Relaxed structures: GeC

The amount of Sb in GeC was varied, by putting it in place of one Ge atom (site 5 of 5) in cells of 40 and 10 atoms. In each cell the atoms and the lattice relaxed.

Sb substituting for Ge (site 5 of 5) in GeC (P3m1), 5% Sb, relaxed in r2SCAN (VASP):
{"group": "P3m1", "cell": {"a": 6.5, "c": 13.272}, "sites": [["C", "1a", 0, 0, 0.1508], ["C", "1a", 0, 0, 0.7576], ["C", "1b", "1/3", "2/3", 0.3469], ["C", "1c", "2/3", "1/3", 0.5493], ["C", "1c", "2/3", "1/3", 0.9507], ["C", "3d", 0.0001, 0.5001, 0.7499], ["C", "3d", 0.1671, 0.3342, 0.9522], ["C", "3d", 0.1751, 0.3502, 0.5459], ["C", "3d", 0.3338, 0.1669, 0.3499], ["C", "3d", 0.5004, 0.0007, 0.1505], ["Ge", "1a", 0, 0, 0.0016], ["Ge", "1b", "1/3", "2/3", 0.1983], ["Ge", "1c", "2/3", "1/3", 0.3991], ["Ge", "1c", "2/3", "1/3", 0.8006], ["Ge", "3d", 0.1679, 0.3357, 0.3958], ["Ge", "3d", 0.1688, 0.3375, 0.8029], ["Ge", "3d", 0.3336, 0.1668, 0.2001], ["Ge", "3d", 0.5004, 0.0008, 0.0017], ["Ge", "3d", 0.5009, 0.0017, 0.5998], ["Sb", "1a", 0, 0, 0.5987]]}

Sb substituting for Ge (site 5 of 5) in GeC (P3m1), 5% Sb, relaxed in PBEsol (GPAW):
{"group": "P3m1", "cell": {"a": 6.511, "c": 13.288}, "sites": [["C", "1a", 0, 0, 0.1508], ["C", "1a", 0, 0, 0.7569], ["C", "1b", "1/3", "2/3", 0.3473], ["C", "1c", "2/3", "1/3", 0.5493], ["C", "1c", "2/3", "1/3", 0.9507], ["C", "3d", 0.167, 0.3341, 0.9521], ["C", "3d", 0.1743, 0.3487, 0.5462], ["C", "3d", 0.3338, 0.1669, 0.3499], ["C", "3d", 0.5, 0, 0.75], ["C", "3d", 0.5003, 0.0007, 0.1505], ["Ge", "1a", 0, 0, 0.0015], ["Ge", "1b", "1/3", "2/3", 0.1984], ["Ge", "1c", "2/3", "1/3", 0.3991], ["Ge", "1c", "2/3", "1/3", 0.8006], ["Ge", "3d", 0.1677, 0.3354, 0.396], ["Ge", "3d", 0.1687, 0.3375, 0.8027], ["Ge", "3d", 0.3335, 0.1668, 0.2], ["Ge", "3d", 0.5004, 0.0008, 0.0016], ["Ge", "3d", 0.501, 0.002, 0.5999], ["Sb", "1a", 0, 0, 0.5987]]}

Sb substituting for Ge (site 5 of 5) in GeC (P3m1), 20% Sb, spin-polarized, relaxed in r2SCAN (VASP):
10
Lattice="1.6362 -2.8339 0 1.6362 2.8339 0 0 0 15.1141" pbc="T T T"
Ge 1.636 -0.945 0.287
C 1.636 -0.945 2.277
Ge 1.636 0.945 2.922
C 1.636 0.945 4.91
Ge 0 0 5.553
C 0 0 7.509
Sb 1.636 -0.945 8.559
C 1.636 -0.945 12.284
Ge 0 0 12.723
C 0 0 14.769

Sb substituting for Ge (site 5 of 5) in GeC (P3m1), 20% Sb, spin-polarized, relaxed in PBEsol (GPAW):
10
Lattice="1.6365 -2.8344 0 1.6365 2.8344 0 0 0 14.5118" pbc="T T T"
Ge 1.636 -0.945 0.175
C 1.636 -0.945 2.177
Ge 1.636 0.945 2.816
C 1.636 0.945 4.815
Ge 0 0 5.451
C 0 0 7.423
Sb 1.636 -0.945 8.464
C 1.636 -0.945 11.532
Ge 0 0 12.016
C 0 0 14.062
